Relaxed structures: Ti3Mo3C2N4

Shear strain was applied to Ti3Mo3C2N4 between [11-20] and [1-100]. The strain is the decrease of the right angle between them, in hundredths of a radian. Indices refer to the conventional cell of the ordered crystal (P-3m1). Only the atoms relaxed in the strained cells.

Ti3Mo3C2N4 (P-3m1), +1.2% shear strain between [11-20] and [1-100], relaxed in r2SCAN:
{"group": "P-1", "cell": {"a": 2.922, "b": 2.937, "c": 16.314, "alpha": 90.0, "beta": 90.0, "gamma": 119.48}, "sites": [["C", "2i", 0.3333, 0.6661, 0.4165], ["Mo", "1a", 0, 0, 0], ["Mo", "2i", 0, 0.0006, 0.1708], ["N", "2i", 0.3333, 0.664, 0.7446], ["N", "2i", 0.3333, 0.6639, 0.0844], ["Ti", "1b", 0, 0, 0.5], ["Ti", "2i", 0.0002, 0.0005, 0.338]]}

Ti3Mo3C2N4 (P-3m1), +1.2% shear strain between [11-20] and [1-100], relaxed in PBEsol:
{"group": "P-1", "cell": {"a": 2.893, "b": 2.908, "c": 16.303, "alpha": 90.0, "beta": 90.0, "gamma": 119.48}, "sites": [["C", "2i", 0.3333, 0.6658, 0.4171], ["Mo", "1a", 0, 0, 0], ["Mo", "2i", 0, 0.0006, 0.1705], ["N", "2i", 0.3333, 0.6636, 0.7452], ["N", "2i", 0.3333, 0.6642, 0.0844], ["Ti", "1b", 0, 0, 0.5], ["Ti", "2i", 0.0001, 0.0005, 0.3373]]}

Ti3Mo3C2N4 (P-3m1), +2.4% shear strain between [11-20] and [1-100], relaxed in r2SCAN:
{"group": "P-1", "cell": {"a": 2.907, "b": 2.937, "c": 16.314, "alpha": 90.0, "beta": 90.0, "gamma": 118.97}, "sites": [["C", "2i", 0.3334, 0.6656, 0.4166], ["Mo", "1a", 0, 0, 0], ["Mo", "2i", 0.0001, 0.0011, 0.1708], ["N", "2i", 0.3332, 0.6614, 0.7446], ["N", "2i", 0.3334, 0.6612, 0.0844], ["Ti", "1b", 0, 0, 0.5], ["Ti", "2i", 0.0006, 0.0011, 0.3379]]}

Ti3Mo3C2N4 (P-3m1), +2.4% shear strain between [11-20] and [1-100], relaxed in PBEsol:
{"group": "P-1", "cell": {"a": 2.878, "b": 2.908, "c": 16.303, "alpha": 90.0, "beta": 90.0, "gamma": 118.97}, "sites": [["C", "2i", 0.3334, 0.6649, 0.4171], ["Mo", "1a", 0, 0, 0], ["Mo", "2i", 0, 0.0011, 0.1705], ["N", "2i", 0.3333, 0.6607, 0.7452], ["N", "2i", 0.3334, 0.6617, 0.0844], ["Ti", "1b", 0, 0, 0.5], ["Ti", "2i", 0.0003, 0.0009, 0.3372]]}

Ti3Mo3C2N4 (P-3m1), +3.6% shear strain between [11-20] and [1-100], relaxed in r2SCAN:
{"group": "P-1", "cell": {"a": 2.892, "b": 2.938, "c": 16.314, "alpha": 90.0, "beta": 90.0, "gamma": 118.44}, "sites": [["C", "2i", 0.3335, 0.665, 0.4166], ["Mo", "1a", 0, 0, 0], ["Mo", "2i", 0.0001, 0.0015, 0.1708], ["N", "2i", 0.3331, 0.6589, 0.7446], ["N", "2i", 0.3334, 0.6586, 0.0844], ["Ti", "1b", 0, 0, 0.5], ["Ti", "2i", 0.0012, 0.0016, 0.3378]]}

Ti3Mo3C2N4 (P-3m1), +3.6% shear strain between [11-20] and [1-100], relaxed in PBEsol:
{"group": "P-1", "cell": {"a": 2.863, "b": 2.909, "c": 16.303, "alpha": 90.0, "beta": 90.0, "gamma": 118.44}, "sites": [["C", "2i", 0.3334, 0.6641, 0.4171], ["Mo", "1a", 0, 0, 0], ["Mo", "2i", 0.0001, 0.9985, 0.8295], ["N", "2i", 0.3334, 0.6593, 0.0843], ["N", "2i", 0.3335, 0.6577, 0.7452], ["Ti", "1b", 0, 0, 0.5], ["Ti", "2i", 0.0004, 0.0021, 0.3372]]}
